Relaxed structures: YS

Biaxial strain was applied to YS in the (001) plane. Positive strain is tensile. The atoms and the rest of the lattice relaxed, so that the only stress is the imposed one.

YS (Fm-3m), relaxed in rev-vdW-DF2 (CP2K):
{"group": "Fm-3m", "cell": {"a": 5.504}, "sites": [["S", "4a", 0, 0, 0], ["Y", "4b", 0, 0, 0.5]]}

YS (Fm-3m), -1.6% biaxial strain in the (001) plane, relaxed in PBEsol (our DFT code):
{"group": "I4/mmm", "cell": {"a": 3.798, "c": 5.475}, "sites": [["S", "2a", 0, 0, 0], ["Y", "2b", 0, 0, 0.5]]}

YS (Fm-3m), -1.6% biaxial strain in the (001) plane, relaxed in r2SCAN (our DFT code):
{"group": "I4/mmm", "cell": {"a": 3.845, "c": 5.546}, "sites": [["S", "2a", 0, 0, 0], ["Y", "2b", 0, 0, 0.5]]}

YS (Fm-3m), -1.6% biaxial strain in the (001) plane, relaxed in rev-vdW-DF2 (CP2K):
{"group": "I4/mmm", "cell": {"a": 3.83, "c": 5.52}, "sites": [["S", "2a", 0, 0, 0], ["Y", "2b", 0, 0, 0.5]]}

YS (Fm-3m), -0.8% biaxial strain in the (001) plane, relaxed in PBEsol (our DFT code):
{"group": "I4/mmm", "cell": {"a": 3.829, "c": 5.466}, "sites": [["S", "2a", 0, 0, 0], ["Y", "2b", 0, 0, 0.5]]}

YS (Fm-3m), -0.8% biaxial strain in the (001) plane, relaxed in r2SCAN (our DFT code):
{"group": "I4/mmm", "cell": {"a": 3.876, "c": 5.535}, "sites": [["S", "2a", 0, 0, 0], ["Y", "2b", 0, 0, 0.5]]}

YS (Fm-3m), -0.8% biaxial strain in the (001) plane, relaxed in rev-vdW-DF2 (CP2K):
{"group": "I4/mmm", "cell": {"a": 3.861, "c": 5.512}, "sites": [["S", "2a", 0, 0, 0], ["Y", "2b", 0, 0, 0.5]]}

YS (Fm-3m), +0.8% biaxial strain in the (001) plane, relaxed in PBEsol (our DFT code):
{"group": "I4/mmm", "cell": {"a": 3.891, "c": 5.45}, "sites": [["S", "2a", 0, 0, 0], ["Y", "2b", 0, 0, 0.5]]}

YS (Fm-3m), +0.8% biaxial strain in the (001) plane, relaxed in r2SCAN (our DFT code):
{"group": "I4/mmm", "cell": {"a": 3.939, "c": 5.515}, "sites": [["S", "2a", 0, 0, 0], ["Y", "2b", 0, 0, 0.5]]}

YS (Fm-3m), +0.8% biaxial strain in the (001) plane, relaxed in rev-vdW-DF2 (CP2K):
{"group": "I4/mmm", "cell": {"a": 3.923, "c": 5.496}, "sites": [["S", "2a", 0, 0, 0], ["Y", "2b", 0, 0, 0.5]]}

YS (Fm-3m), +1.6% biaxial strain in the (001) plane, relaxed in PBEsol (our DFT code):
{"group": "I4/mmm", "cell": {"a": 3.922, "c": 5.442}, "sites": [["S", "2a", 0, 0, 0], ["Y", "2b", 0, 0, 0.5]]}

YS (Fm-3m), +1.6% biaxial strain in the (001) plane, relaxed in PBE (VASP):
{"group": "I4/mmm", "cell": {"a": 3.97, "c": 5.507}, "sites": [["S", "2a", 0, 0, 0], ["Y", "2b", 0, 0, 0.5]]}

YS (Fm-3m), +1.6% biaxial strain in the (001) plane, relaxed in r2SCAN (our DFT code):
{"group": "I4/mmm", "cell": {"a": 3.97, "c": 5.505}, "sites": [["S", "2a", 0, 0, 0], ["Y", "2b", 0, 0, 0.5]]}

YS (Fm-3m), +1.6% biaxial strain in the (001) plane, relaxed in rev-vdW-DF2 (CP2K):
{"group": "I4/mmm", "cell": {"a": 3.954, "c": 5.487}, "sites": [["S", "2a", 0, 0, 0], ["Y", "2b", 0, 0, 0.5]]}

YS (Fm-3m), +1.6% biaxial strain in the (001) plane, other dimensions held, relaxed in PBEsol (our DFT code):
{"group": "I4/mmm", "cell": {"a": 3.922, "c": 5.459}, "sites": [["S", "2a", 0, 0, 0], ["Y", "2b", 0, 0, 0.5]]}

YS (Fm-3m), +1.6% biaxial strain in the (001) plane, other dimensions held, relaxed in r2SCAN (our DFT code):
{"group": "I4/mmm", "cell": {"a": 3.97, "c": 5.526}, "sites": [["S", "2a", 0, 0, 0], ["Y", "2b", 0, 0, 0.5]]}

YS (Fm-3m), +1.6% biaxial strain in the (001) plane, other dimensions held, relaxed in rev-vdW-DF2 (CP2K):
{"group": "I4/mmm", "cell": {"a": 3.954, "c": 5.504}, "sites": [["S", "2a", 0, 0, 0], ["Y", "2b", 0, 0, 0.5]]}
